Computed properties of K3CrH6 (Fm-3m)

The starting structure is a calculated one from the Alexandria database (agm002340568).

Our DFT code relaxed the cell in HSE06, with our DFT code's soft PAW datasets, plane waves to 420 eV, Gaussian smearing of 0.02 eV. A copy was also relaxed with r2SCAN (our DFT code) and the machine-learned potential MACE-MPA-0.

Computing times, on virtual CPUs of a shared AMD EPYC server
Method | k-points | One run
HSE06 (our DFT code) | 5×5×5 | 54 s on 2 CPUs
HSE06 (VASP) | 3×3×3 | not given
r2SCAN (our DFT code) | 5×5×5 | 49 s on 1 CPU
r2SCAN+rVV10 (our DFT code) | 5×5×5 | 19 s on 1 CPU
HSE12s (our DFT code) | 3×3×3 | 36 s on 1 CPU
MACE-MPA-0 | n/a | under 1 s on 1 CPU
PBEsol+DMFT (w2dynamics) | 6×6×6 | not given
One run is the wall time to compute the 10-atom cell from scratch, at fixed geometry with those k-points, plus any analysis of its bands, orbitals and charges, which differs between methods. Semilocal runs correct the energies, forces and stresses of HSE06 (VASP) for a coarse k-mesh, and a single run's time leaves them out. DMFT's k-points and times are for primitive cells, which can have fewer atoms, and one run covers its bands and all the iterations of its loop.

Bulk K3CrH6 was computed with parallel spins. At its relaxed geometry under PBEsol, the lower of two antiparallel starts ends within 15 meV per magnetic atom, so the true order is left open.

The crystal is cubic (Fm-3m). Its primitive cell in JSON:
{"lattice_angstrom": [[0.0, 4.2567, 4.2567], [4.2567, 0.0, 4.2567], [4.2567, 4.2567, 0.0]], "species": ["H", "H", "H", "H", "H", "H", "K", "K", "K", "Cr"], "fractional": [[0.7043, 0.2957, 0.2957], [0.2957, 0.7043, 0.7043], [0.2957, 0.7043, 0.2957], [0.7043, 0.2957, 0.7043], [0.2957, 0.2957, 0.7043], [0.7043, 0.7043, 0.2957], [0.0, 0.0, 0.0], [0.25, 0.25, 0.25], [0.75, 0.75, 0.75], [0.5, 0.5, 0.5]]}

Method | Band gap (eV) | Formation energy (eV/atom) | Spin moment per atom (μB) | Volume per atom (Å³)
HSE06 | 4.74 | −0.262 | 0.30 | 15.43
r2SCAN | 3.03 | −0.295 | 0.30 | 15.24
MACE-MPA-0 | n/a | −0.222 | n/a | 15.07

Dynamical mean-field theory (PBEsol+DMFT in w2dynamics; U = 4.5 eV and J = 0.7 eV on Cr d) describes the paramagnet at 600 K. Such results depend on U and J. The paramagnet is an insulator, but the Monte Carlo doesn't settle the size of its gap. It has unscreened d moments of up to 3.3 μB.

At 0 K, PBEsol in our DFT code finds no imaginary vibration at the zone centre, though MACE-MPA-0 finds it unstable, with imaginary vibration at the zone centre (down to 127i cm⁻¹).